Relaxed structures from a DFT study of Ta on Hf's site in HfO2 (Pca21)

They can include metastable forms and reference structures, such as a clean host or a free molecule. Learned potentials proposed many of the starting structures, and made any amorphous part.

A periodic cell (Hf31O64Ta, charge -5), relaxed in DD-RSH-CAM:
96
Lattice="10.4923 0 0 5.2462 -10.0601 0 5.2462 0 -10.1175" pbc="T T T"
Hf 15.867 -8.874 -10.109
Hf 15.876 -3.909 -10.112
Hf 10.63 -3.826 -10.104
Hf 13.265 -1.139 -10.111
Hf 13.065 -6.455 -9.863
Hf 18.939 -6.473 -9.937
Ta 10.898 -8.373 -9.738
O 14.493 -9.892 -8.887
O 19.678 -9.786 -8.875
O 17.164 -5.227 -8.905
O 11.847 -0.189 -8.87
O 11.944 -5.042 -8.843
O 9.287 -4.802 -8.819
O 14.544 -4.826 -8.811
O 6.563 -0.23 -8.837
O 16.38 -7.93 -8.264
O 5.95 -2.856 -8.277
O 11.224 -2.798 -8.315
O 8.566 -2.172 -8.33
O 13.847 -2.132 -8.306
O 13.802 -7.07 -8.014
O 8.388 -7.045 -7.886
Hf 12.903 -8.854 -7.598
Hf 18.182 -8.918 -7.573
O 10.942 -8.23 -7.649
Hf 10.358 -6.273 -7.593
Hf 15.631 -6.158 -7.593
Hf 7.702 -3.879 -7.631
Hf 12.998 -3.826 -7.582
Hf 10.29 -1.171 -7.61
Hf 5.079 -1.09 -7.629
O 14.355 -9.886 -6.358
O 11.732 -0.213 -6.371
O 9.092 -9.886 -6.319
O 6.501 -5.205 -6.331
O 11.777 -5.22 -6.348
O 9.13 -4.811 -6.32
O 14.4 -4.782 -6.304
O 6.509 -0.261 -6.276
O 15.115 -7.147 -5.759
O 7.199 -2.873 -5.778
O 12.422 -2.856 -5.783
O 4.555 -2.166 -5.781
O 9.811 -2.172 -5.795
O 7.204 -7.959 -5.737
O 12.501 -7.924 -5.638
O 9.864 -7.119 -5.603
Hf 10.726 -8.86 -5.078
Hf 15.903 -8.9 -5.123
Hf 8.08 -6.225 -5.096
Hf 13.34 -6.18 -5.079
Hf 10.685 -3.878 -5.051
Hf 5.458 -3.829 -5.051
Hf 8.062 -1.175 -5.04
Hf 13.312 -1.193 -5.046
O 11.902 -0.196 -3.857
O 9.324 -9.9 -3.831
O 14.57 -9.886 -3.831
O 6.718 -5.195 -3.813
O 11.955 -5.186 -3.839
O 9.307 -4.86 -3.791
O 14.583 -4.84 -3.775
O 6.712 -0.141 -3.764
O 5.938 -7.883 -3.442
O 8.56 -7.221 -3.295
O 13.81 -7.172 -3.32
O 5.958 -2.805 -3.284
O 11.208 -2.843 -3.267
O 3.319 -2.187 -3.25
O 8.591 -2.226 -3.292
O 11.177 -7.888 -3.156
Hf 7.62 -8.88 -2.59
Hf 12.978 -8.811 -2.477
Hf 5.132 -6.26 -2.55
Hf 10.226 -6.211 -2.467
Hf 7.706 -3.876 -2.478
Hf 12.927 -3.9 -2.465
Hf 5.069 -1.153 -2.524
Hf 10.312 -1.162 -2.477
O 11.546 -5.099 -1.381
O 8.878 -0.043 -1.417
O 9.026 -9.833 -1.299
O 6.322 -5.084 -1.307
O 8.997 -4.859 -1.252
O 1.24 -0.195 -1.323
O 6.354 -0.136 -1.255
O 3.792 -4.96 -1.217
O 6.963 -7.647 -1.148
O 14.956 -7.515 -1.091
O 4.484 -2.164 -0.754
O 1.906 -2.845 -0.71
O 7.114 -2.785 -0.749
O 9.775 -2.207 -0.703
O 12.416 -7.898 -0.611
O 9.69 -7.224 -0.648
Hf 2.696 -1.087 -0.033

A periodic cell (Hf31O64Ta, charge -3, net moment 2 μB), relaxed in DD-RSH-CAM:
96
Lattice="10.4923 0 0 5.2462 -10.0601 0 5.2462 0 -10.1175" pbc="T T T"
Hf 18.566 -6.233 -10.106
Hf 15.886 -3.885 -10.104
Hf 10.634 -3.82 -10.104
Hf 13.187 -6.419 -9.958
Ta 11.14 -8.652 -9.87
O 14.561 -9.922 -8.889
O 19.796 -9.867 -8.897
O 11.915 -0.181 -8.883
O 11.884 -5.222 -8.801
O 17.157 -5.219 -8.842
O 14.526 -4.854 -8.827
O 9.275 -4.831 -8.848
O 6.625 -0.294 -8.8
O 16.438 -7.899 -8.312
O 8.555 -7.159 -8.272
O 5.944 -2.888 -8.291
O 11.231 -2.862 -8.31
O 8.594 -2.19 -8.334
O 13.84 -2.184 -8.296
O 13.833 -7.107 -8.09
O 11.039 -8.039 -7.82
Hf 12.927 -8.855 -7.608
Hf 18.245 -8.901 -7.642
Hf 15.607 -6.188 -7.557
Hf 12.974 -3.883 -7.575
Hf 7.7 -3.842 -7.589
Hf 10.331 -1.191 -7.607
Hf 5.079 -1.149 -7.609
Hf 10.315 -6.191 -7.539
O 9.105 -9.88 -6.351
O 14.37 -9.904 -6.378
O 11.755 -0.215 -6.382
O 6.475 -5.21 -6.29
O 11.729 -5.221 -6.286
O 9.088 -4.846 -6.32
O 14.358 -4.825 -6.282
O 6.492 -0.215 -6.298
O 7.206 -7.907 -5.838
O 15.081 -7.189 -5.763
O 7.182 -2.864 -5.784
O 12.424 -2.87 -5.78
O 4.559 -2.182 -5.769
O 9.806 -2.192 -5.806
O 9.804 -7.148 -5.696
O 12.491 -7.919 -5.625
Hf 10.706 -8.858 -5.089
Hf 15.923 -8.914 -5.146
Hf 8.058 -1.17 -5.07
Hf 13.317 -1.189 -5.087
Hf 8.046 -6.22 -5.04
Hf 13.353 -6.209 -4.994
Hf 5.439 -3.861 -5.005
Hf 10.684 -3.857 -5.021
O 14.551 -9.884 -3.86
O 11.901 -0.214 -3.858
O 9.3 -9.895 -3.848
O 6.735 -5.195 -3.754
O 11.952 -5.204 -3.764
O 9.325 -4.873 -3.788
O 6.672 -0.189 -3.794
O 14.607 -4.892 -3.745
O 5.955 -7.893 -3.447
O 8.608 -7.238 -3.302
O 5.968 -2.831 -3.252
O 3.334 -2.189 -3.275
O 8.598 -2.213 -3.302
O 11.175 -7.896 -3.218
O 13.854 -7.208 -3.188
O 11.206 -2.857 -3.243
Hf 7.66 -8.905 -2.621
Hf 12.935 -8.891 -2.534
Hf 10.288 -6.213 -2.488
Hf 7.721 -3.855 -2.463
Hf 12.96 -3.853 -2.486
Hf 5.074 -1.16 -2.544
Hf 10.305 -1.147 -2.505
Hf 5.175 -6.328 -2.408
O 14.166 -10.044 -1.416
O 9.048 -9.838 -1.321
O 9.077 -4.866 -1.262
O 6.381 -0.162 -1.273
O 1.214 -0.143 -1.304
O 6.973 -7.595 -1.21
O 11.69 -5.226 -1.247
O 6.391 -5.093 -1.238
O 3.807 -4.851 -1.238
O 4.504 -2.156 -0.755
O 12.392 -7.895 -0.717
O 4.535 -7.208 -0.668
O 9.723 -7.23 -0.672
O 1.898 -2.84 -0.722
O 7.146 -2.804 -0.718
O 9.787 -2.209 -0.729
Hf 10.648 -8.897 -0.005
Hf 2.754 -1.089 -0.021
Hf 8.069 -1.145 0.001
